Monoclinic Na2H8AsPO10 from first principles

This crystal was built from NaH4AsO5 (P21/m) by replacing 50% of the As by P in an ordered pattern.

The geometry is from PBEsol (VASP, 520 eV cutoff) under symmetry constraints. Single-point runs followed with the hybrid HSE06 (VASP). Values from the machine-learned potential SevenNet-0+D3(BJ) follow a separate relaxation.

Computing times, on virtual CPUs of a shared server
Method | k-points | One run
PBEsol (VASP) | 4×3×4 | 2.8 min on 1 CPU
SCAN (VASP) | 4×3×4 | 4.1 min on 2 CPUs
HSE06 (VASP) | 2×2×2 | 2.8 min on 4 CPUs
SevenNet-0+D3(BJ) | n/a | 1.3 s on 1 CPU
One run is the wall time to compute the 22-atom cell from scratch, at fixed geometry with those k-points, plus any analysis of its bands, orbitals and charges, which differs between methods.

The formation energy's elemental references include orthorhombic P.

The crystal is monoclinic (Pm). Its primitive cell in extended XYZ format, in Å:
22
Lattice="5.41 0 -0.0509 0 6.9949 0 -0.3015 0 5.7719" pbc="T T T"
H 1.294 3.909 2.478
H 3.77 0.476 3.304
H 3.77 3.022 3.304
H 1.294 6.584 2.478
H 3.544 1.749 1.162
H 1.508 5.246 4.535
H 2.7 1.749 5.445
H 2.468 5.246 0.206
O 1.004 2.955 2.151
O 4.14 6.561 3.658
O 4.14 3.931 3.658
O 1.004 0.542 2.151
O 1.146 1.749 4.445
O 4.024 5.246 1.098
O 3.121 1.749 2.838
O 1.822 5.246 2.861
O 3.839 1.749 0.21
O 1.285 5.246 5.509
Na 0.051 3.471 0.013
Na 0.051 0.026 0.013
P 1.565 1.749 2.995
As 3.544 5.246 2.699

Method | Band gap (eV) | Formation energy (eV/atom) | Volume per atom (Å³) | Bulk modulus (GPa)
PBEsol | 4.29 | −1.507 | 9.92 | n/a
HSE06 | 6.26 | n/a | n/a | n/a
SevenNet-0+D3(BJ) | n/a | −1.515 | 9.94 | 36

In PBEsol the gap is nearly direct; the valence edge is mainly O p; the conduction edge is mainly O p, O s and As s.

At 0 K, SevenNet-0+D3(BJ) finds no imaginary vibration in a supercell of 44 atoms.